Relaxed structures: Co6SiGe2

In Co6SiGe2, one Ge atom in 6 was replaced by Al, Zn or As. All runs used one cell of 27 atoms, in which the atoms and the lattice relaxed.

Al substituting for Ge in Co6SiGe2 (P-62m), 1 in 6, spin-polarized, relaxed in r2SCAN:
{"group": "P-6", "cell": {"a": 6.623, "c": 8.057}, "sites": [["Al", "1a", 0, 0, 0], ["Co", "3j", 0.3915, 0.0556, 0], ["Co", "3k", 0.0308, 0.6966, 0.5], ["Co", "6l", 0.037, 0.7012, 0.1679], ["Co", "6l", 0.3753, 0.0441, 0.3329], ["Ge", "1c", "1/3", "2/3", 0], ["Ge", "2g", 0, 0, 0.3308], ["Ge", "2h", "1/3", "2/3", 0.3353], ["Si", "1f", "2/3", "1/3", 0.5], ["Si", "2i", "2/3", "1/3", 0.1788]]}

Al substituting for Ge in Co6SiGe2 (P-62m), 1 in 6, spin-polarized, relaxed in PBEsol:
{"group": "P-6", "cell": {"a": 6.595, "c": 7.875}, "sites": [["Al", "1a", 0, 0, 0], ["Co", "3j", 0.3826, 0.0468, 0], ["Co", "3k", 0.0322, 0.6997, 0.5], ["Co", "6l", 0.0331, 0.6987, 0.1666], ["Co", "6l", 0.3774, 0.0448, 0.3334], ["Ge", "1c", "1/3", "2/3", 0], ["Ge", "2g", 0, 0, 0.3296], ["Ge", "2h", "1/3", "2/3", 0.3337], ["Si", "1f", "2/3", "1/3", 0.5], ["Si", "2i", "2/3", "1/3", 0.1688]]}

Zn substituting for Ge in Co6SiGe2 (P-62m), 1 in 6, spin-polarized, relaxed in r2SCAN:
{"group": "P-6", "cell": {"a": 6.63, "c": 8.037}, "sites": [["Co", "3j", 0.3955, 0.062, 0], ["Co", "3k", 0.027, 0.6987, 0.5], ["Co", "6l", 0.0344, 0.7003, 0.1665], ["Co", "6l", 0.3736, 0.0399, 0.3357], ["Ge", "1c", "1/3", "2/3", 0], ["Ge", "2g", 0, 0, 0.327], ["Ge", "2h", "1/3", "2/3", 0.3351], ["Si", "1f", "2/3", "1/3", 0.5], ["Si", "2i", "2/3", "1/3", 0.1844], ["Zn", "1a", 0, 0, 0]]}

Zn substituting for Ge in Co6SiGe2 (P-62m), 1 in 6, spin-polarized, relaxed in PBEsol:
{"group": "P-6", "cell": {"a": 6.602, "c": 7.863}, "sites": [["Co", "3j", 0.3837, 0.0487, 0], ["Co", "3k", 0.0312, 0.6998, 0.5], ["Co", "6l", 0.0321, 0.6966, 0.1665], ["Co", "6l", 0.3764, 0.0435, 0.3337], ["Ge", "1c", "1/3", "2/3", 0], ["Ge", "2g", 0, 0, 0.3266], ["Ge", "2h", "1/3", "2/3", 0.3341], ["Si", "1f", "2/3", "1/3", 0.5], ["Si", "2i", "2/3", "1/3", 0.1708], ["Zn", "1a", 0, 0, 0]]}

As substituting for Ge in Co6SiGe2 (P-62m), 1 in 6, spin-polarized, relaxed in r2SCAN:
{"group": "P-6", "cell": {"a": 6.598, "c": 8.124}, "sites": [["As", "1a", 0, 0, 0], ["Co", "3j", 0.3745, 0.0452, 0], ["Co", "3k", 0.0342, 0.7005, 0.5], ["Co", "6l", 0.0335, 0.6988, 0.1671], ["Co", "6l", 0.382, 0.0485, 0.3323], ["Ge", "1c", "1/3", "2/3", 0], ["Ge", "2g", 0, 0, 0.3359], ["Ge", "2h", "1/3", "2/3", 0.3333], ["Si", "1f", "2/3", "1/3", 0.5], ["Si", "2i", "2/3", "1/3", 0.1628]]}

As substituting for Ge in Co6SiGe2 (P-62m), 1 in 6, spin-polarized, relaxed in PBEsol:
{"group": "P-6", "cell": {"a": 6.565, "c": 7.976}, "sites": [["As", "1a", 0, 0, 0], ["Co", "3j", 0.3753, 0.0448, 0], ["Co", "3k", 0.0334, 0.6992, 0.5], ["Co", "6l", 0.0329, 0.6997, 0.1667], ["Co", "6l", 0.3796, 0.0464, 0.3331], ["Ge", "1c", "1/3", "2/3", 0], ["Ge", "2g", 0, 0, 0.3355], ["Ge", "2h", "1/3", "2/3", 0.3331], ["Si", "1f", "2/3", "1/3", 0.5], ["Si", "2i", "2/3", "1/3", 0.165]]}
